Magnetic moments of CoNiSiO4 (P21/c)

The starting structure is that of Co2SiO4 (Pnma), with the Co on one of its sites replaced by Ni.

VASP relaxed the atoms and the lattice in PBE+U, with PBE PAW potentials (O, Si, Co, Ni_pv), a 520 eV cutoff, Gaussian smearing of 0.05 eV, U = 3.32 eV on Co d, U = 6.2 eV on Ni d and 2×4×5 k-points along the computed cell's own vectors. r2SCAN was run once at that geometry, with no U, from the same starting spins. The spins are collinear and spin–orbit coupling is left out, so no moment has an orbital part. An atom's moment is the part within a sphere round it, so the atoms' moments needn't add up to the cell's. In a test, such moments on V to Ni lay typically 0.2 to 0.4 μB from measured ordered moments. In a test, a search of spin orders like the one below ended with antiparallel spins for three in four known antiferromagnets, and with parallel ones for seven in eight ferromagnets.

Computing times, on virtual CPUs of a shared Intel Xeon server
Method | k-points | Work | Runs | Total CPU time
PBE+U (VASP) | 2×4×5 | 1 cell of 28 atoms, relaxed | 7 | 9.8 h
r2SCAN (VASP) | 2×4×5 | 1 cell of 28 atoms, fixed geometry | 1 | 9.9 h
A total includes any relaxation, mostly from another method's geometry, and further runs for band edges, spin states, other properties or references, whose cells and meshes can differ.

The relaxed crystal lies within 0.1 Å of the higher symmetry Pnma. In a test of crystals so near a higher symmetry, about one in twenty had stopped over 1 meV per atom short of its minimum. The PBE+U formation energy is against the pure elements, each relaxed by the same method but with no U on Co or Ni. It includes the fitted corrections of Wang et al. (2021) that the Materials Project uses: −0.687 eV for each O, −1.638 eV for each Co and −2.541 eV for each Ni. In a test on known compounds, such values lay typically 0.05 eV per atom from measured enthalpies, and over 0.18 in one case of ten. It doesn't show whether the crystal is stable against other compounds.

The crystal is monoclinic (P21/c). Its 28-atom cell in JSON:
{"lattice_angstrom": [[10.3271, 0.0034, 0.0], [0.002, 6.0263, 0.0], [0.0, 0.0, 4.7852]], "species": ["O", "O", "O", "O", "O", "O", "O", "O", "O", "O", "O", "O", "O", "O", "O", "O", "Si", "Si", "Si", "Si", "Co", "Co", "Co", "Co", "Ni", "Ni", "Ni", "Ni"], "fractional": [[0.0917, 0.251, 0.7666], [0.4083, 0.749, 0.2666], [0.5917, 0.251, 0.7334], [0.9083, 0.749, 0.2334], [0.4452, 0.248, 0.2217], [0.0548, 0.752, 0.7217], [0.9452, 0.248, 0.2783], [0.5548, 0.752, 0.7783], [0.1622, 0.0301, 0.2767], [0.3378, 0.9699, 0.7767], [0.6606, 0.4677, 0.2263], [0.8394, 0.5323, 0.7263], [0.8378, 0.9699, 0.7233], [0.6622, 0.0301, 0.2233], [0.3394, 0.5323, 0.7737], [0.1606, 0.4677, 0.2737], [0.0927, 0.2487, 0.425], [0.4073, 0.7513, 0.925], [0.5927, 0.2487, 0.075], [0.9073, 0.7513, 0.575], [0.2745, 0.2513, 0.9912], [0.2256, 0.7487, 0.4912], [0.7744, 0.2513, 0.5088], [0.7256, 0.7487, 0.0088], [0.0, 0.0, 0.0], [0.5, 0.0, 0.5], [0.5, 0.5, 0.5], [0.0, 0.5, 0.0]]}

Spin moments in μB, in the same order of atoms:
PBE+U: 0.02 −0.02 −0.02 0.02 0.03 −0.03 −0.03 0.03 0.02 −0.02 0.03 −0.03 0.02 −0.02 0.03 −0.03 0.00 0.00 0.00 0.00 2.75 −2.75 −2.75 2.75 1.78 −1.78 1.78 −1.78
r2SCAN: 0.03 −0.03 −0.03 0.03 0.03 −0.03 −0.03 0.03 0.04 −0.04 0.05 −0.05 0.04 −0.04 0.05 −0.05 0.00 0.00 0.00 0.00 2.71 −2.71 −2.71 2.71 1.67 −1.67 1.68 −1.68

Net spin moment of the 28-atom cell: PBE+U gives 0.00 μB, r2SCAN gives 0.00 μB
Formation energy: PBE+U gives −2.136 eV/atom
Volume: PBE+U gives 10.64 Å³ per atom

In PBE+U the state given has antiparallel spins that cancel, and a gap at the computed k-points. Its spins started with sizes of 4 μB on Co and 3 μB on Ni. The crystal was first relaxed from a start with parallel spins, and two other patterns of signs were then tried at that geometry. The lower lay 19 meV per atom of Co or Ni below the first state, so it was relaxed in its turn and is the one given. The first had parallel spins, with a net moment of 20.00 μB for this cell. An order that wasn't tried may lie lower. The relaxation kept the symmetry of the atoms and their starting spins. Any distortions of under 0.02 Å were then averaged out. The crystal started in the space group Pnma and ended in P21/c. That change may belong to this one state at 0 K, and need not be seen in a sample.